Relaxed structures: MgTiO3

In MgTiO3, one Ti atom in 8 was replaced by Y, Rh or Lu. All runs used one cell of 40 atoms, in which the atoms and the lattice relaxed.

Y substituting for Ti in MgTiO3 (R-3), 1 in 8, spin-polarized, relaxed in r2SCAN:
{"group": "R3", "cell": {"a": 10.237, "c": 13.902}, "sites": [["Mg", "3a", 0, 0, 0.1493], ["Mg", "3a", 0, 0, 0.8553], ["Mg", "9b", 0.0023, 0.5014, 0.8565], ["Mg", "9b", 0.1682, 0.342, 0.4791], ["O", "9b", 0.0026, 0.1753, 0.0781], ["O", "9b", 0.008, 0.6827, 0.0783], ["O", "9b", 0.0153, 0.1579, 0.7456], ["O", "9b", 0.0201, 0.8469, 0.5831], ["O", "9b", 0.0217, 0.3456, 0.5867], ["O", "9b", 0.1481, 0.4572, 0.0828], ["O", "9b", 0.1593, 0.678, 0.5867], ["O", "9b", 0.1668, 0.1506, 0.2515], ["Ti", "3a", 0, 0, 0.6439], ["Ti", "9b", 0.0039, 0.4992, 0.6436], ["Ti", "9b", 0.164, 0.8305, 0.6885], ["Y", "3a", 0, 0, 0.3697]]}

Y substituting for Ti in MgTiO3 (R-3), 1 in 8, spin-polarized, relaxed in PBEsol:
{"group": "R3", "cell": {"a": 10.228, "c": 13.876}, "sites": [["Mg", "3a", 0, 0, 0.1483], ["Mg", "3a", 0, 0, 0.8557], ["Mg", "9b", 0.0022, 0.5013, 0.857], ["Mg", "9b", 0.1684, 0.3417, 0.4786], ["O", "9b", 0.0026, 0.1759, 0.0779], ["O", "9b", 0.0082, 0.6834, 0.0783], ["O", "9b", 0.0156, 0.1578, 0.7456], ["O", "9b", 0.0205, 0.8471, 0.5835], ["O", "9b", 0.0223, 0.3458, 0.5868], ["O", "9b", 0.1492, 0.4579, 0.0825], ["O", "9b", 0.1587, 0.6779, 0.5869], ["O", "9b", 0.1669, 0.1499, 0.2515], ["Ti", "3a", 0, 0, 0.6442], ["Ti", "9b", 0.004, 0.4988, 0.6441], ["Ti", "9b", 0.164, 0.8305, 0.6883], ["Y", "3a", 0, 0, 0.3687]]}

Y substituting for Ti in MgTiO3 (R-3), 1 in 8, spin-polarized, relaxed in PBEsol0:
{"group": "R3", "cell": {"a": 10.149, "c": 13.774}, "sites": [["Mg", "3a", 0, 0, 0.15], ["Mg", "3a", 0, 0, 0.856], ["Mg", "9b", 0.0024, 0.5014, 0.8575], ["Mg", "9b", 0.1688, 0.3426, 0.4783], ["O", "9b", 0.0034, 0.1759, 0.0776], ["O", "9b", 0.0079, 0.6837, 0.0775], ["O", "9b", 0.0159, 0.1577, 0.7451], ["O", "9b", 0.0211, 0.8475, 0.5835], ["O", "9b", 0.0227, 0.3464, 0.5871], ["O", "9b", 0.1478, 0.4562, 0.0827], ["O", "9b", 0.159, 0.6784, 0.5868], ["O", "9b", 0.1667, 0.1501, 0.2523], ["Ti", "3a", 0, 0, 0.6449], ["Ti", "9b", 0, 0.5023, 0.3538], ["Ti", "9b", 0.0043, 0.5001, 0.6441], ["Y", "3a", 0, 0, 0.3701]]}

Rh substituting for Ti in MgTiO3 (R-3), 1 in 8, spin-polarized, relaxed in r2SCAN:
{"group": "R3", "cell": {"a": 10.115, "c": 13.896}, "sites": [["Mg", "3a", 0, 0, 0.143], ["Mg", "3a", 0, 0, 0.8558], ["Mg", "9b", 0.1664, 0.8328, 0.4788], ["Mg", "9b", 0.1678, 0.3378, 0.1877], ["O", "9b", 0.0084, 0.186, 0.0798], ["O", "9b", 0.0088, 0.6858, 0.0814], ["O", "9b", 0.0109, 0.1577, 0.747], ["O", "9b", 0.0199, 0.3444, 0.5862], ["O", "9b", 0.0202, 0.8443, 0.5873], ["O", "9b", 0.1556, 0.6744, 0.5882], ["O", "9b", 0.1589, 0.1529, 0.2524], ["O", "9b", 0.172, 0.4868, 0.0798], ["Rh", "3a", 0, 0, 0.344], ["Ti", "3a", 0, 0, 0.6448], ["Ti", "9b", 0.0006, 0.5023, 0.3562], ["Ti", "9b", 0.1639, 0.3337, 0.9792]]}

Rh substituting for Ti in MgTiO3 (R-3), 1 in 8, spin-polarized, relaxed in PBEsol:
{"group": "R3", "cell": {"a": 10.103, "c": 13.882}, "sites": [["Mg", "3a", 0, 0, 0.142], ["Mg", "3a", 0, 0, 0.8564], ["Mg", "9b", 0.1662, 0.8319, 0.4783], ["Mg", "9b", 0.1674, 0.3381, 0.1881], ["O", "9b", 0.0086, 0.1869, 0.0797], ["O", "9b", 0.0092, 0.6869, 0.0812], ["O", "9b", 0.0117, 0.1577, 0.747], ["O", "9b", 0.0206, 0.8447, 0.5875], ["O", "9b", 0.0209, 0.3452, 0.5863], ["O", "9b", 0.1546, 0.6738, 0.5883], ["O", "9b", 0.1579, 0.1525, 0.2524], ["O", "9b", 0.1718, 0.4877, 0.0799], ["Rh", "3a", 0, 0, 0.3439], ["Ti", "3a", 0, 0, 0.6452], ["Ti", "9b", 0.0006, 0.5021, 0.3558], ["Ti", "9b", 0.1647, 0.3347, 0.9797]]}

Rh substituting for Ti in MgTiO3 (R-3), 1 in 8, spin-polarized, relaxed in PBEsol0:
{"group": "R3", "cell": {"a": 10.027, "c": 13.764}, "sites": [["Mg", "3a", 0, 0, 0.1417], ["Mg", "3a", 0, 0, 0.8564], ["Mg", "9b", 0.1659, 0.8316, 0.4777], ["Mg", "9b", 0.1669, 0.3374, 0.1885], ["O", "9b", 0.0085, 0.1867, 0.0795], ["O", "9b", 0.0094, 0.6876, 0.0806], ["O", "9b", 0.0119, 0.1576, 0.7465], ["O", "9b", 0.0205, 0.8446, 0.5876], ["O", "9b", 0.0214, 0.3456, 0.5868], ["O", "9b", 0.1542, 0.6739, 0.5882], ["O", "9b", 0.1569, 0.1514, 0.2533], ["O", "9b", 0.1715, 0.488, 0.0797], ["Rh", "3a", 0, 0, 0.3452], ["Ti", "3a", 0, 0, 0.6456], ["Ti", "9b", 0.0006, 0.5018, 0.3549], ["Ti", "9b", 0.1649, 0.3343, 0.9804]]}

Lu substituting for Ti in MgTiO3 (R-3), 1 in 8, spin-polarized, relaxed in r2SCAN:
{"group": "R3", "cell": {"a": 10.205, "c": 13.93}, "sites": [["Lu", "3a", 0, 0, 0.3602], ["Mg", "3a", 0, 0, 0.1453], ["Mg", "3a", 0, 0, 0.8551], ["Mg", "9b", 0.0007, 0.5004, 0.8555], ["Mg", "9b", 0.1672, 0.3386, 0.4794], ["O", "9b", 0.0045, 0.1786, 0.0781], ["O", "9b", 0.008, 0.6833, 0.079], ["O", "9b", 0.0136, 0.1578, 0.7465], ["O", "9b", 0.02, 0.8457, 0.5856], ["O", "9b", 0.0208, 0.3448, 0.5871], ["O", "9b", 0.1564, 0.4664, 0.083], ["O", "9b", 0.1585, 0.6771, 0.587], ["O", "9b", 0.1661, 0.1505, 0.2502], ["Ti", "3a", 0, 0, 0.6444], ["Ti", "9b", 0.001, 0.5029, 0.3558], ["Ti", "9b", 0.0043, 0.4993, 0.6445]]}

Lu substituting for Ti in MgTiO3 (R-3), 1 in 8, spin-polarized, relaxed in PBEsol:
{"group": "R3", "cell": {"a": 10.198, "c": 13.903}, "sites": [["Lu", "3a", 0, 0, 0.3603], ["Mg", "3a", 0, 0, 0.1448], ["Mg", "3a", 0, 0, 0.8556], ["Mg", "9b", 0.0007, 0.5004, 0.8561], ["Mg", "9b", 0.1674, 0.3386, 0.4789], ["O", "9b", 0.0044, 0.179, 0.0779], ["O", "9b", 0.0081, 0.6839, 0.079], ["O", "9b", 0.0141, 0.1577, 0.7464], ["O", "9b", 0.0206, 0.8461, 0.5857], ["O", "9b", 0.0214, 0.3451, 0.5871], ["O", "9b", 0.1568, 0.4662, 0.0827], ["O", "9b", 0.158, 0.6771, 0.5872], ["O", "9b", 0.1661, 0.1498, 0.2503], ["Ti", "3a", 0, 0, 0.6447], ["Ti", "9b", 0.001, 0.5031, 0.3555], ["Ti", "9b", 0.0042, 0.4989, 0.6448]]}

Lu substituting for Ti in MgTiO3 (R-3), 1 in 8, spin-polarized, relaxed in PBEsol0:
{"group": "R3", "cell": {"a": 10.125, "c": 13.801}, "sites": [["Lu", "3a", 0, 0, 0.3624], ["Mg", "3a", 0, 0, 0.1469], ["Mg", "3a", 0, 0, 0.8557], ["Mg", "9b", 0.0013, 0.5006, 0.8568], ["Mg", "9b", 0.168, 0.3399, 0.4787], ["O", "9b", 0.0047, 0.1787, 0.0778], ["O", "9b", 0.0078, 0.684, 0.0779], ["O", "9b", 0.0145, 0.1575, 0.7457], ["O", "9b", 0.021, 0.8466, 0.5853], ["O", "9b", 0.022, 0.3459, 0.5875], ["O", "9b", 0.1538, 0.4628, 0.083], ["O", "9b", 0.1587, 0.678, 0.5871], ["O", "9b", 0.1665, 0.1501, 0.251], ["Ti", "3a", 0, 0, 0.6452], ["Ti", "9b", 0.0008, 0.5022, 0.3543], ["Ti", "9b", 0.0043, 0.5005, 0.6447]]}
